Crystal record: MgFe3O5 (Cmcm)

MgFe3O5 was built from CaFe3O5 (Cmcm) by replacing Ca by Mg.

Method
We optimised the atoms and lattice with plane-wave r2SCAN in VASP, keeping the symmetry. For comparison we relaxed it with PBEsol (VASP).

Computing times, on virtual CPUs of a shared Intel Xeon server
Method | k-points | One run
r2SCAN (VASP) | 12×12×3 | 38 min on 16 CPUs
PBEsol (VASP) | 12×12×3 | 5.1 min on 16 CPUs
HLE17 (VASP) | 12×12×3 | 42 min on 16 CPUs
One run is the wall time to compute the 18-atom cell from scratch, at fixed geometry with those k-points, plus any analysis of its bands, orbitals and charges, which differs between methods.

A machine-learned potential finds that this structure, once disturbed, distorts and gains at least 14 meV per atom. r2SCAN tends to overstate a metal's moments. r2SCAN often misses the gap of magnetic compounds like this one. Bulk MgFe3O5 was computed with parallel spins. At its relaxed geometry under PBEsol, one antiparallel start ends about 15 meV per magnetic atom lower, so the moment, gap and stability given are not the ground state's. That test may not hold for r2SCAN, which finds much larger moments.

Properties
Method | Formation energy (eV/atom) | Spin moment per atom (μB) | Volume per atom (Å³)
r2SCAN | −1.861 | 1.56 | 9.83
PBEsol | n/a | 1.11 | n/a

It has no band gap in r2SCAN, and the states at the Fermi level are mainly Fe d. PBEsol+DMFT in the program w2dynamics has no result, as it moved more charge than its fixed density allows.

Stability
At 0 K, the machine-learned potential PET-OMat-S finds no imaginary vibration in a supercell of 72 atoms.

Structure
The crystal is orthorhombic (Cmcm). Its primitive cell in extended XYZ format, in Å:
18
Lattice="1.4431 -4.8873 0 1.4431 4.8873 0 0 0 12.5471" pbc="T T T"
O 1.443 3.287 3.137
O 1.443 -3.287 9.41
O 1.443 -4 1.813
O 1.443 4 10.734
O 1.443 4 8.086
O 1.443 -4 4.461
O 1.443 -1.376 0.548
O 1.443 1.376 11.999
O 1.443 1.376 6.821
O 1.443 -1.376 5.726
Mg 1.443 -0.121 3.137
Mg 1.443 0.121 9.41
Fe 0 0 0
Fe 0 0 6.274
Fe 1.443 -2.321 7.725
Fe 1.443 2.321 4.822
Fe 1.443 2.321 1.451
Fe 1.443 -2.321 11.096